Computed properties of Sn2SiGeS8 (Pmmm)

Sn2SiGeS8 was derived from SnGeO4 (Pmmm; itself made from SnO2 by substitution) by replacing 50% of the Ge by Si in an ordered pattern, then replacing O by S.

Structure relaxed by PBEsol in the program VASP. Relaxed separately: the machine-learned potential MACE-MPA-0.

Computing times, on virtual CPUs of a shared server
Method | k-points | One run
PBEsol (VASP) | 9×5×4 | 2.1 min on 4 CPUs
MACE-MPA-0 | n/a | under 1 s on 1 CPU
One run is the wall time to compute the 12-atom cell from scratch, at fixed geometry with those k-points, plus any analysis of its bands, orbitals and charges, which differs between methods.

A machine-learned potential finds that this structure, once disturbed, distorts and gains at least 187 meV per atom. The density of states is a broadened average over interpolated bands, and can be 20% or more from the value at the Fermi level itself. The formation energy's elemental references include the S8 molecule.

data_Sn2SiGeS8
_symmetry_space_group_name_H-M 'Pmmm'
_symmetry_Int_Tables_number 47
_cell_length_a 3.592
_cell_length_b 8.271
_cell_length_c 8.465
_cell_angle_alpha 90
_cell_angle_beta 90
_cell_angle_gamma 90
loop_
_atom_site_label
_atom_site_fract_x
_atom_site_fract_y
_atom_site_fract_z
S1 0.5 0.2907 0.5
S2 0 0 0.322
S3 0.5 0.184 0
S4 0 0.5 0.1971
Si1 0.5 0 0.5
Ge1 0 0 0
Sn1 0.5 0.5 0
Sn2 0 0.5 0.5

Property | Method and value
Formation energy (eV/atom) | PBEsol gives −0.188, MACE-MPA-0 gives −0.116
Volume per atom (Å³) | PBEsol gives 20.96, MACE-MPA-0 gives 21.94
Density of states within 0.4 eV of E_F (states/eV per atom) | PBEsol gives 0.19

It has no band gap in PBEsol, and the states at the Fermi level are mainly S p.

At 0 K, MACE-MPA-0 finds it unstable, with imaginary vibration at the zone centre (down to 170i cm⁻¹).